Computed properties of CsNa2TaSe3O (Cm)

CsNa2TaSe3O was built from CsNa2TaS4 (I-42m) by replacing 75% of the S by Se in an ordered pattern, then replacing S by O.

How was it computed?
We optimised the atoms and lattice with plane-wave HSE06 in VASP, keeping the symmetry. We then ran LAK (VASP) on the result. For comparison we relaxed it with r2SCAN (VASP) and the machine-learned potential SevenNet-0+D3(BJ).

Computing times, on virtual CPUs of a shared Intel Xeon server
Method | k-points | One run
HSE06 (VASP) | 3×3×3 | 5.3 min on 16 CPUs
r2SCAN (VASP) | 5×5×5 | 4.8 min on 2 CPUs
LAK (VASP) | 5×5×5 | 13 min on 1 CPU
HLE17 (VASP) | 5×5×5 | 9.2 min on 1 CPU
B3LYP (VASP) | 3×3×3 | 3.7 min on 12 CPUs
SevenNet-0+D3(BJ) | n/a | under 1 s on 1 CPU
One run is the wall time to compute the 8-atom cell from scratch, at fixed geometry with those k-points, plus any analysis of its bands, orbitals and charges, which differs between methods. Semilocal runs correct the energies, forces and stresses of HSE06 (VASP) for a coarse k-mesh, and a single run's time leaves them out.

The HSE06 k-mesh is coarse, which can put its gap about 0.05 eV off.

Where are the atoms?
{"space_group": "Cm (No. 8)", "abc_angstrom": [9.401, 10.401, 6.119], "angles": [90, 126.99, 90], "sites": [["Na", "4b", 0.4873, 0.2109, 0.5183], ["Se", "4b", 0.3418, 0.1918, 0.9405], ["Se", "2a", 0.8028, 0, 0.3651], ["O", "2a", 0.4826, 0, 0.6588], ["Cs", "2a", 0.0594, 0, 0.0949], ["Ta", "2a", 0.4968, 0, 0.9637]]}

Ta has 1 O at 1.79 and 3 Se at 2.41 to 2.42 Å.

What is known of its stability?
At 0 K, SevenNet-0+D3(BJ) finds no imaginary vibration in a supercell of 64 atoms.

What does the calculation predict?
Property | Method and value
Band gap (eV) | HSE06 gives 3.42, r2SCAN gives 2.96, LAK gives 3.04
Formation energy (eV/atom) | HSE06 gives −1.488, r2SCAN gives −1.581, SevenNet-0+D3(BJ) gives −1.358
Volume per atom (Å³) | HSE06 gives 29.87, r2SCAN gives 28.97, SevenNet-0+D3(BJ) gives 28.35
Bulk modulus (GPa) | SevenNet-0+D3(BJ) gives 17
Harmonic-mean electron mass (m_e) | r2SCAN gives 1.532
Harmonic-mean hole mass (m_e) | r2SCAN gives 1.21

In HSE06 the gap is direct. HLE17 in the program VASP disagrees on the harmonic-mean hole mass, giving 1.53 m_e.